Crystal record: Cd3MgSSe3 (Amm2)

This crystal was modelled from Cd3ZnSSe3 (Amm2; itself made from CdSe by substitution) by replacing Zn by Mg.

We optimised the atoms and lattice with plane-wave PBEsol in VASP, keeping the symmetry. For comparison we relaxed it with the hybrid HSE06 (VASP), the machine-learned potential MACE-MPA-0 and r2SCAN (GPAW).

Computing times, on virtual CPUs of a shared Intel Xeon server
Method | k-points | One run
PBEsol (VASP) | 7×4×4 | not given
r2SCAN (GPAW) | 7×4×4 | 3.5 min on 4 CPUs
OFR2 (VASP) | 7×4×4 | not given
DD-RSH-CAM (VASP) | 4×2×2 | not given
HSE06 (VASP) | 4×2×2 | not given
MACE-MPA-0 | n/a | under 1 s on 1 CPU
One run is the wall time to compute the 8-atom cell from scratch, at fixed geometry with those k-points, plus any analysis of its bands, orbitals and charges, which differs between methods. One run of DD-RSH-CAM (VASP) leaves out the run for its permittivity. Semilocal runs correct the energies, forces and stresses of HSE06 (VASP) for a coarse k-mesh, and a single run's time leaves them out.

The formation energy's elemental references include the S8 molecule. The HSE06 k-mesh is coarse, which can put its gap about 0.05 eV off.

{"space_group": "Amm2 (No. 38)", "abc_angstrom": [4.239, 8.466, 11.949], "angles": [90, 90, 90], "sites": [["S", "2b", 0.5, 0, 0.624], ["Mg", "2a", 0, 0, 0.0009], ["Se", "2b", 0.5, 0, 0.121], ["Se", "4d", 0, 0.2535, 0.3773], ["Cd", "4e", 0.5, 0.2555, 0.247], ["Cd", "2a", 0, 0, 0.5055]]}

Mg has 4 Se at 2.56 Å.

At 0 K, PBEsol finds no imaginary vibration at the zone centre.

Band gap (eV): PBEsol gives 1.00, HSE06 gives 2.06, r2SCAN gives 1.57
Formation energy (eV/atom): PBEsol gives −0.735, HSE06 gives −0.918, MACE-MPA-0 gives −0.790, r2SCAN gives −0.947
Volume per atom (Å³): PBEsol gives 26.80, HSE06 gives 27.41, MACE-MPA-0 gives 28.44, r2SCAN gives 27.21
Bulk modulus (GPa): PBEsol gives 53, MACE-MPA-0 gives 43, r2SCAN gives 54
Harmonic-mean electron mass (m_e): PBEsol gives 0.103, HSE06 gives 0.152, r2SCAN gives 0.144
Harmonic-mean hole mass (m_e): PBEsol gives 0.27, HSE06 gives 0.40, r2SCAN gives 0.37

In PBEsol the gap is direct; the valence edge is mainly Se p; the conduction edge is mainly Cd s and Se s.